Tetragonal ZrTa2Nb2N5 from first principles

ZrTa2Nb2N5 was modelled from HfTa2Nb2N5 (I4mm; itself made from NbN by substitution) by rearranging the Nb and Hf atoms into a pattern of space group I4mm, then replacing Hf by Zr.

How was it computed?
The geometry is from PBEsol (VASP, 520 eV cutoff) under symmetry constraints. Values from the machine-learned potential PET-OMAD-S and r2SCAN (our DFT code) follow a separate relaxation.

Computing times, on virtual CPUs of a shared Intel Xeon (Granite Rapids) server
Method | k-points | One run
PBEsol (VASP) | 10×10×10 | not given
r2SCAN (our DFT code) | 10×10×10 | 66 s on 1 CPU
PET-OMAD-S | n/a | under 1 s on 1 CPU
One run is the wall time to compute the 10-atom cell from scratch, at fixed geometry with those k-points, plus any analysis of its bands, orbitals and charges, which differs between methods.

A machine-learned potential finds that this structure, once disturbed, distorts and gains at least 15 meV per atom. The density of states is a broadened average over interpolated bands, and can be 20% or more from the value at the Fermi level itself.

Where are the atoms?
{"space_group": "I4/mmm (No. 139)", "abc_angstrom": [3.111, 3.111, 22.273], "angles": [90, 90, 90], "sites": [["N", "4e", 0, 0, 0.2046], ["N", "4e", 0, 0, 0.402], ["N", "2a", 0, 0, 0], ["Nb", "4e", 0, 0, 0.3045], ["Zr", "2b", 0, 0, 0.5], ["Ta", "4e", 0, 0, 0.1058]]}

What is known of its stability?
At 0 K, PET-OMAD-S finds it unstable, with imaginary vibration in a supercell of 40 atoms (down to 144i cm⁻¹).

What does the calculation predict?
Method | Formation energy (eV/atom) | Volume per atom (Å³) | Bulk modulus (GPa) | Density of states at E_F (states/eV per atom)
PBEsol | −1.304 | 10.78 | n/a | 0.41
PET-OMAD-S | −1.311 | 10.74 | 291 | n/a
r2SCAN | −1.237 | 11.02 | n/a | 0.33

It has no band gap in PBEsol, and the states at the Fermi level are mainly Nb d and Ta d. With 13×13×13 k-points in place of 10×10×10, PBEsol gives a density of states at E_F of 0.37 states/eV per atom.